Computed properties of MgTi4Rh5 (P4/mmm)

The starting structure is a calculated one from the Alexandria database (agm003638720).

The geometry is from r2SCAN (our DFT code, 500 eV cutoff) under symmetry constraints. Single-point runs followed with the hybrid HSE06 (our DFT code). Values from PBEsol (our DFT code) and the machine-learned potential PET-OMat-S follow a separate relaxation.

Computing times, on virtual CPUs of a shared AMD EPYC server
Method | k-points | One run
r2SCAN (our DFT code) | 11×11×2 | 46 s on 1 CPU
r2SCAN (VASP) | 11×11×2 | not given
PBEsol (our DFT code) | 11×11×2 | 37 s on 1 CPU
r2SCAN+SOC (our DFT code) | 11×11×2 | 54 s on 2 CPUs
HSE06 (our DFT code) | 10×10×2 | 40 s on 6 CPUs
PET-OMat-S | n/a | under 1 s on 1 CPU
One run is the wall time to compute the 10-atom cell from scratch, at fixed geometry with those k-points, plus any analysis of its bands, orbitals and charges, which differs between methods.

HSE06 tends to make a metal's bands too wide and its moments too large, so a GGA is often nearer to measurement. The density of states is a broadened average over interpolated bands, and can be 20% or more from the value at the Fermi level itself.

{"space_group": "P4/mmm (No. 123)", "abc_angstrom": [3.129, 3.129, 15.107], "angles": [90, 90, 90], "sites": [["Mg", "1a", 0, 0, 0], ["Ti", "2g", 0, 0, 0.2003], ["Ti", "2g", 0, 0, 0.4017], ["Rh", "1d", 0.5, 0.5, 0.5], ["Rh", "2h", 0.5, 0.5, 0.109], ["Rh", "2h", 0.5, 0.5, 0.3027]]}

Method | Formation energy (eV/atom) | Volume per atom (Å³) | Density of states at E_F (states/eV per atom) | Highest phonon at Γ (cm⁻¹)
r2SCAN | −0.808 | 14.79 | 0.92 | n/a
HSE06 | n/a | n/a | 0.62 | n/a
PBEsol | −0.746 | 14.54 | 0.94 | 335
PET-OMat-S | −0.747 | 15.07 | n/a | 319

It has no band gap in r2SCAN, and the states at the Fermi level are mainly Ti d and Rh d. It has none in HSE06 either.

At 0 K, PET-OMat-S finds it unstable against strain.